Relaxed structures: Ti5Sn3

One point defect at a time was put into Ti5Sn3: Ti vacancy (15-fold site); Sn vacancy. The perfect cell has 32 atoms. Its lattice was held, and the atoms relaxed.

A neutral Ti vacancy (15-fold site) in Ti5Sn3 (P63/mcm), 32-atom cell, relaxed in PBEsol (VASP):
{"group": "Amm2", "cell": {"a": 10.746, "b": 13.819, "c": 7.978}, "sites": [["Sn", "2a", 0, 0, 0.6048], ["Sn", "2b", 0.5, 0, 0.6065], ["Sn", "4c", 0.2583, 0, 0.3906], ["Sn", "4d", 0, 0.1967, 0.1968], ["Sn", "4e", 0.5, 0.1741, 0.2], ["Sn", "8f", 0.2489, 0.1966, 0.8045], ["Ti", "2a", 0, 0, 0.242], ["Ti", "4c", 0.249, 0, 0.756], ["Ti", "4d", 0, 0.119, 0.8801], ["Ti", "4e", 0.5, 0.1289, 0.8667], ["Ti", "8f", 0.1257, 0.166, 0.5001], ["Ti", "8f", 0.242, 0.1187, 0.1174], ["Ti", "8f", 0.3774, 0.1727, 0.5088]]}

A neutral Sn vacancy in Ti5Sn3 (P63/mcm), 32-atom cell, relaxed in PBEsol (VASP):
{"group": "Amm2", "cell": {"a": 10.746, "b": 13.819, "c": 7.978}, "sites": [["Sn", "2a", 0, 0, 0.6106], ["Sn", "4c", 0.2538, 0, 0.3907], ["Sn", "4d", 0, 0.1964, 0.2001], ["Sn", "4e", 0.5, 0.197, 0.1919], ["Sn", "8f", 0.2546, 0.1979, 0.8081], ["Ti", "2a", 0, 0, 0.2459], ["Ti", "2b", 0.5, 0, 0.1872], ["Ti", "4c", 0.2513, 0, 0.7643], ["Ti", "4d", 0, 0.1215, 0.8819], ["Ti", "4e", 0.5, 0.1074, 0.8645], ["Ti", "8f", 0.1279, 0.1664, 0.5041], ["Ti", "8f", 0.2466, 0.1197, 0.1206], ["Ti", "8f", 0.3789, 0.1559, 0.5075]]}
